Computed properties of SnSiS3 (R3c)

SnSiS3 was derived from PbSiS3 (R3c; itself made from Al2O3 by substitution) by replacing Pb by Sn.

The geometry is from PBEsol (VASP, 450 eV cutoff) under symmetry constraints. Single-point runs followed with the hybrid PBE0@PBE (GPAW) and SCAN (VASP). Values from the machine-learned potential PET-OMAD-S follow a separate relaxation.

Computing times, on virtual CPUs of a shared server
Method | k-points | One run
PBEsol (VASP) | 5×5×5 | not given
SCAN (VASP) | 5×5×5 | not given
PBE0@PBE (GPAW) | 3×3×3 | 5.3 min on 2 CPUs
PET-OMAD-S | n/a | under 1 s on 1 CPU
One run is the wall time to compute the 10-atom cell from scratch, at fixed geometry with those k-points, plus any analysis of its bands, orbitals and charges, which differs between methods.

A machine-learned potential finds that this structure, once disturbed, distorts and gains at least 106 meV per atom. The relaxed crystal lies within 0.1 Å of the higher symmetry R-3c. In a test of crystals so near a higher symmetry, about one in twenty had stopped over 1 meV per atom short of its minimum. The formation energy's elemental references include the S8 molecule.

{"space_group": "R3c (No. 161, hexagonal axes)", "abc_angstrom": [6.486, 6.486, 21.318], "angles": [90, 90, 120], "sites": [["Si", "6a", 0, 0, 0.4001], ["S", "18b", 0.3489, 0.0195, 0.2337], ["Sn", "6a", 0, 0, 0.1489]]}

Si has 3 S at 2.05 Å; Sn has 6 S at 2.84 to 2.85 Å.

Property | Method and value
Band gap (eV) | PBEsol gives 0.77, PBE0@PBE gives 1.92, SCAN gives 0.92
Formation energy (eV/atom) | PBEsol gives −0.385, PET-OMAD-S gives −0.390
Volume per atom (Å³) | PBEsol gives 25.89, PET-OMAD-S gives 25.80
Harmonic-mean hole mass (m_e) | PBEsol gives 0.33

In PBEsol the gap is direct; the valence edge is mainly S p and Sn s; the conduction edge is mainly Si p and S p.

At 0 K, PET-OMAD-S finds a vibration that is very soft or unstable.